RbKAu2C4 (I4/mmm)

RbKAu2C4 was built from KAuC2 (P4/mmm) by replacing 50% of the K by Rb in an ordered pattern.

Method
r2SCAN: meta-GGA DFT (our DFT code), gave the structure
G0W0@r2SCAN: many-body GW (VASP), at the r2SCAN geometry
PBEsol: plane-wave DFT (our DFT code), relaxed for itself

Computing times, on virtual CPUs of a shared AMD EPYC server
Method | k-points | One run
r2SCAN (our DFT code) | 5×5×5 | 29 s on 1 CPU
PBEsol (our DFT code) | 5×5×5 | 18 s on 1 CPU
rSCAN (Quantum ESPRESSO) | 5×5×5 | not given
TM (VASP) | 5×5×5 | not given
HSE06 (Quantum ESPRESSO) | 3×3×3 | not given
DD-r2SCANH (VASP) | 3×3×3 | not given
G0W0@r2SCAN (VASP) | 4×4×4 | not given
evGW0@r2SCAN (VASP) | 2×2×2 | not given
One run is the wall time to compute the 8-atom cell from scratch, at fixed geometry with those k-points, plus any analysis of its bands, orbitals and charges, which differs between methods. One run of DD-r2SCANH (VASP) leaves out the run for its permittivity.

The G0W0@r2SCAN gap is rough, as its basis and k-mesh aren't fully converged. The formation energy's elemental references include diamond-cubic C.

Structure
The crystal is tetragonal (I4/mmm). Its primitive cell in POSCAR format:
RbKAu2C4
1.0
-4.3854 4.3854 0
-4.3854 -4.3854 0
4.3854 0 5.1921
C Rb K Au
4 1 1 2
Direct
0.0597 0.5597 0.1193
0.5597 0.0597 0.1193
0.4403 0.9403 0.8807
0.9403 0.4403 0.8807
0 0 0
0.5 0.5 0
0.25 0.75 0.5
0.75 0.25 0.5

K has 8 C at 3.16 Å; Rb has 8 C at 3.16 Å.

Properties
Property | r2SCAN | G0W0@r2SCAN | PBEsol
Band gap (eV) | 2.17 | 3.55 | 1.89
Formation energy (eV/atom) | 0.073 | n/a | 0.255
Volume per atom (Å³) | 24.96 | n/a | 24.55
Mean static permittivity | 7.9 | n/a | 8.6
Bulk modulus (GPa) | n/a | n/a | 38
Harmonic-mean electron mass (m_e) | 0.468 | n/a | n/a

In r2SCAN the gap is indirect; the valence edge is mainly C p and Au d; the conduction edge is mainly C p and Au p. The self-consistent evGW0@r2SCAN in the program VASP gives a band gap of 3.75 eV.

Stability
At 0 K, r2SCAN finds no imaginary vibration at the zone centre, though the machine-learned potential PET-OMat-S+D3(BJ) finds almost no stiffness against one strain. In r2SCAN it is unstable against its elements.